Relaxed structures: HgZnSeTe

The Zn and Hg atoms of HgZnSeTe were arranged in different patterns on the sites that they share. All patterns used one cell of 16 atoms with 8 of these sites, and the atoms and the lattice relaxed.

HgZnSeTe (Cc), relaxed in HSE06 (VASP):
{"group": "Cc", "cell": {"a": 8.709, "b": 8.703, "c": 7.465, "beta": 125.12}, "sites": [["Hg", "4a", 0.4997, 0.371, 0.5006], ["Se", "4a", 0.3772, 0.1138, 0.2504], ["Te", "4a", 0.3503, 0.3604, 0.749], ["Zn", "4a", 0.4784, 0.1096, 0]]}

HgZnSeTe (C2), P1 order with 67% unlike pairs, relaxed in HSE06 (VASP):
{"group": "C2", "cell": {"a": 8.663, "b": 12.365, "c": 6.115, "beta": 134.88}, "sites": [["Hg", "4c", 0.2498, 0.6139, 0.5134], ["Se", "2a", 0, 0.978, 0], ["Se", "2b", 0, 0.75, 0.5], ["Te", "2a", 0, 0.4771, 0], ["Te", "2b", 0, 0.2506, 0.5], ["Zn", "4c", 0.2229, 0.8639, 0.9732]]}

HgZnSeTe (C2), P1 order with 67% unlike pairs, relaxed in PBEsol (GPAW):
{"group": "C2", "cell": {"a": 8.564, "b": 12.254, "c": 6.047, "beta": 134.89}, "sites": [["Hg", "4c", 0.25, 0.1139, 0.4854], ["Se", "2a", 0, 0.9767, 0], ["Se", "2b", 0, 0.7511, 0.5], ["Te", "2a", 0, 0.4761, 0], ["Te", "2b", 0, 0.2518, 0.5], ["Zn", "4c", 0.224, 0.8639, 0.9739]]}

HgZnSeTe (C2), P1 order with 67% unlike pairs, relaxed in r2SCAN (VASP):
{"group": "C2", "cell": {"a": 8.625, "b": 12.39, "c": 6.089, "beta": 134.87}, "sites": [["Hg", "4c", 0.2497, 0.1139, 0.4858], ["Se", "2a", 0, 0.9763, 0], ["Se", "2b", 0, 0.7514, 0.5], ["Te", "2a", 0, 0.4762, 0], ["Te", "2b", 0, 0.2518, 0.5], ["Zn", "4c", 0.2225, 0.8638, 0.9722]]}

HgZnSeTe (P1), P1 order with 58% unlike pairs, relaxed in PBEsol (GPAW):
16
Lattice="0.022 -4.3196 6.0907 0.0258 4.2773 6.0605 -8.5989 -0.0038 0.029" pbc="T T T"
Te -8.471 -1.072 1.738
Zn -2.159 -1.185 3.042
Zn -6.167 -0.989 3.074
Te -2.161 1.086 4.442
Te -6.37 -3.132 4.55
Se -6.211 0.946 4.605
Hg -4.116 -3.366 6.133
Hg -0.059 -3.203 6.105
Hg -8.474 1.001 6.075
Zn -4.238 1.145 6.067
Te -4.031 -0.991 7.571
Se 0.03 -1.094 7.698
Se -4.159 3.067 7.651
Hg -6.316 -1.214 9.137
Zn -1.931 -1.001 9.118
Se -2.052 1.036 10.459

HgZnSeTe (P1), P1 order with 58% unlike pairs, relaxed in r2SCAN (VASP):
16
Lattice="0.025 -4.358 6.1484 0.0278 4.3089 6.1133 -8.6693 -0.0029 0.0259" pbc="T T T"
Te -8.538 -1.077 1.75
Zn -2.18 -1.201 3.063
Zn -6.211 -1.01 3.112
Te -2.178 1.099 4.475
Te -6.426 -3.169 4.599
Se -6.257 0.944 4.644
Hg -8.553 1.01 6.125
Zn -4.277 1.159 6.115
Hg -4.156 -3.394 6.196
Hg -0.076 -3.23 6.168
Te -4.052 -0.996 7.636
Se -4.195 3.087 7.719
Se -8.624 -1.107 7.796
Hg -6.348 -1.237 9.222
Zn -1.924 -1.004 9.19
Se -2.069 1.041 10.547

HgZnSeTe (C2), P1 order with 50% unlike pairs, relaxed in PBEsol (GPAW):
{"group": "C2", "cell": {"a": 8.602, "b": 12.145, "c": 8.61, "beta": 90.12}, "sites": [["Hg", "4c", 0.0106, 0.6258, 0.7478], ["Hg", "4c", 0.2465, 0.3744, 0.0101], ["Se", "2a", 0, 0.504, 0], ["Se", "2b", 0, 0.9961, 0.5], ["Se", "4c", 0.2374, 0.2503, 0.2663], ["Te", "2a", 0, 0.018, 0], ["Te", "2b", 0, 0.482, 0.5], ["Te", "4c", 0.2402, 0.25, 0.737], ["Zn", "4c", 0.0105, 0.1248, 0.2713], ["Zn", "4c", 0.2354, 0.8747, 0.5101]]}

HgZnSeTe (C2), P1 order with 50% unlike pairs, relaxed in r2SCAN (VASP):
{"group": "C2", "cell": {"a": 8.669, "b": 12.248, "c": 8.686, "beta": 90.18}, "sites": [["Hg", "4c", 0.0107, 0.6266, 0.748], ["Hg", "4c", 0.2456, 0.3748, 0.0113], ["Se", "2a", 0, 0.5049, 0], ["Se", "2b", 0, 0.9953, 0.5], ["Se", "4c", 0.2365, 0.2503, 0.2676], ["Te", "2a", 0, 0.0174, 0], ["Te", "2b", 0, 0.4833, 0.5], ["Te", "4c", 0.2395, 0.2499, 0.7383], ["Zn", "4c", 0.0112, 0.124, 0.2718], ["Zn", "4c", 0.2366, 0.874, 0.5088]]}
